LaLu3Ag4O4 (I4mm)

This crystal was built from LaAgO (P4/nmm) by replacing 75% of the La by Lu in an ordered pattern.

The geometry is from r2SCAN (500 eV cutoff) under symmetry constraints. Values from PBEsol and the machine-learned potential MACE-MPA-0 follow a separate relaxation.

Computing times, on virtual CPUs of a shared AMD EPYC server
Method | k-points | One run
r2SCAN | 6×6×6 | 2.2 min on 1 CPU
PBEsol | 6×6×6 | 75 s on 1 CPU
r2SCAN (second run) | 6×6×6 | 83 s on 1 CPU
MACE-MPA-0 | n/a | under 1 s on 1 CPU
One run is the wall time to compute the 12-atom cell from scratch, at fixed geometry with those k-points, plus any analysis of its bands, orbitals and charges, which differs between methods.

A machine-learned potential finds that this structure, once disturbed, distorts and gains at least 20 meV per atom. The density of states is a broadened average over interpolated bands, and can be 20% or more from the value at the Fermi level itself.

The crystal is tetragonal (I4mm). Its primitive cell in POSCAR format:
LaLu3Ag4O4
1.0
-3.8486 3.8486 0
-3.8486 -3.8486 0
3.8486 0 7.4328
O Ag Lu La
4 4 3 1
Direct
0.998 0.9918 0.9897
0.4918 0.498 0.9897
0.998 0.498 0.9897
0.4918 0.9918 0.9897
0.9755 0.9755 0.4511
0.4755 0.4755 0.4511
0.5185 0.0185 0.537
0.0466 0.5466 0.5932
0.1764 0.1764 0.8529
0.6764 0.6764 0.8529
0.3154 0.8154 0.1308
0.8361 0.3361 0.1722

Method | Formation energy (eV/atom) | Volume per atom (Å³) | Density of states within 0.4 eV of E_F (states/eV per atom)
r2SCAN | −2.139 | 18.35 | 0.24
PBEsol | −2.002 | 17.81 | 0.25
MACE-MPA-0 | −2.152 | 18.63 | n/a

It has no band gap in r2SCAN.

At 0 K, r2SCAN finds it unstable, with imaginary vibration at the zone centre (down to 35i cm⁻¹).